Relaxed structures: LaRhGa

The outermost plane of La on both faces of a (10-10) film of LaRhGa was replaced by Y, Zr or Nd. The film has 18 atoms in its cell. They relaxed, at the in-plane lattice that an earlier step gave it.

A (10-10) film of LaRhGa, about 12 Å thick (on the ordered crystal's own axes), relaxed in PBEsol:
18
Lattice="7.0733 0 0 0 4.1651 0 0 0 24.2846" pbc="T T F"
La 2.028 0 6.655
Rh 0.097 2.083 7.215
Ga 4.41 2.083 7.728
La 6.494 0 9.031
Rh 3.456 0 9.09
Ga 1.861 2.083 9.086
Ga 4.387 2.083 10.513
Rh 7.034 2.083 11.116
La 2.062 0 11.622
La 5.599 0 12.662
Rh 3.498 2.083 13.169
Ga 0.85 2.083 13.771
Rh 6.993 0 15.195
Ga 5.397 2.083 15.199
La 2.957 0 15.254
Ga 0.873 2.083 16.557
Rh 3.634 2.083 17.069
La 5.565 0 17.629

A (10-10) film of LaRhGa, about 12 Å thick (on the ordered crystal's own axes), relaxed in r2SCAN:
18
Lattice="7.0733 0 0 0 4.1651 0 0 0 24.2846" pbc="T T F"
La 2.059 0 6.532
Rh 0.102 2.083 7.091
Ga 4.38 2.083 7.657
La 6.502 0 8.949
Rh 3.447 0 9.045
Ga 1.871 2.083 8.993
Ga 4.39 2.083 10.445
Rh 7.029 2.083 11.093
La 2.051 0 11.606
La 5.587 0 12.678
Rh 3.492 2.083 13.192
Ga 0.853 2.083 13.84
Rh 6.983 0 15.24
La 2.965 0 15.336
Ga 5.408 2.083 15.292
Ga 0.843 2.083 16.627
Rh 3.639 2.083 17.194
La 5.596 0 17.753

A (10-10) film of LaRhGa, about 12 Å thick (on the ordered crystal's own axes), with Y for the outermost La, relaxed in PBEsol:
18
Lattice="7.0733 0 0 0 4.1651 0 0 0 23.9773" pbc="T T F"
Y 2.079 0 6.679
Rh 0.114 2.083 7.09
Ga 4.369 2.083 7.564
La 6.474 0 8.839
Ga 1.86 2.083 8.938
Rh 3.485 0 8.994
Ga 4.378 2.083 10.371
Rh 7.029 2.083 10.941
La 2.042 0 11.493
La 5.578 0 12.484
Rh 3.492 2.083 13.036
Ga 0.841 2.083 13.606
Rh 7.022 0 14.983
Ga 5.397 2.083 15.04
La 2.937 0 15.139
Ga 0.833 2.083 16.413
Rh 3.651 2.083 16.888
Y 5.615 0 17.299

A (10-10) film of LaRhGa, about 12 Å thick (on the ordered crystal's own axes), with Y for the outermost La, relaxed in r2SCAN:
18
Lattice="7.0733 0 0 0 4.1651 0 0 0 23.9773" pbc="T T F"
Y 2.134 0 6.569
Rh 0.137 2.083 6.959
Ga 4.333 2.083 7.484
La 6.479 0 8.741
Ga 1.865 2.083 8.852
Rh 3.473 0 8.955
Ga 4.372 2.083 10.296
Rh 7.019 2.083 10.91
La 2.017 0 11.486
La 5.554 0 12.491
Rh 3.483 2.083 13.067
Ga 0.836 2.083 13.681
Rh 7.009 0 15.022
Ga 5.401 2.083 15.126
La 2.943 0 15.236
Ga 0.796 2.083 16.494
Rh 3.674 2.083 17.019
Y 5.671 0 17.408

A (10-10) film of LaRhGa, about 12 Å thick (on the ordered crystal's own axes), with Zr for the outermost La, relaxed in PBEsol:
18
Lattice="7.0733 0 0 0 4.1651 0 0 0 23.9773" pbc="T T F"
Zr 2.134 0 6.89
Rh 0.423 2.083 6.933
Ga 4.235 2.083 7.495
La 6.433 0 8.754
Rh 3.452 0 9.016
Ga 1.818 2.083 9.024
Ga 4.34 2.083 10.327
Rh 7.013 2.083 10.928
La 1.981 0 11.55
La 5.517 0 12.427
Rh 3.477 2.083 13.049
Ga 0.804 2.083 13.65
Rh 6.989 0 14.961
Ga 5.355 2.083 14.953
La 2.897 0 15.224
Ga 0.698 2.083 16.483
Rh 3.96 2.083 17.044
Zr 5.671 0 17.088

A (10-10) film of LaRhGa, about 12 Å thick (on the ordered crystal's own axes), with Zr for the outermost La, relaxed in r2SCAN:
18
Lattice="7.0733 0 0 0 4.1651 0 0 0 23.9773" pbc="T T F"
Zr 2.192 0 6.781
Rh 0.453 2.083 6.811
Ga 4.225 2.083 7.394
La 6.432 0 8.663
Ga 1.824 2.083 8.942
Rh 3.432 0 8.962
Ga 4.325 2.083 10.242
Rh 6.997 2.083 10.867
La 1.95 0 11.545
La 5.487 0 12.432
Rh 3.461 2.083 13.11
Ga 0.789 2.083 13.735
Rh 6.968 0 15.016
Ga 5.361 2.083 15.036
La 2.895 0 15.315
Ga 0.688 2.083 16.584
Zr 5.729 0 17.197
Rh 3.99 2.083 17.166

A (10-10) film of LaRhGa, about 12 Å thick (on the ordered crystal's own axes), with Nd for the outermost La, spin-polarized, relaxed in PBEsol:
18
Lattice="7.0733 0 0 0 4.1651 0 0 0 23.9773" pbc="T T F"
Nd 2.007 0 6.532
Rh 0.077 2.083 7.105
Ga 4.387 2.083 7.585
Rh 3.477 0 8.947
La 6.491 0 8.876
Ga 1.868 2.083 8.908
Ga 4.399 2.083 10.377
Rh 7.046 2.083 10.974
La 2.077 0 11.46
La 5.614 0 12.518
Rh 3.509 2.083 13.003
Ga 0.863 2.083 13.601
Rh 7.014 0 15.03
La 2.954 0 15.101
Ga 5.405 2.083 15.069
Ga 0.851 2.083 16.392
Rh 3.614 2.083 16.872
Nd 5.543 0 17.446
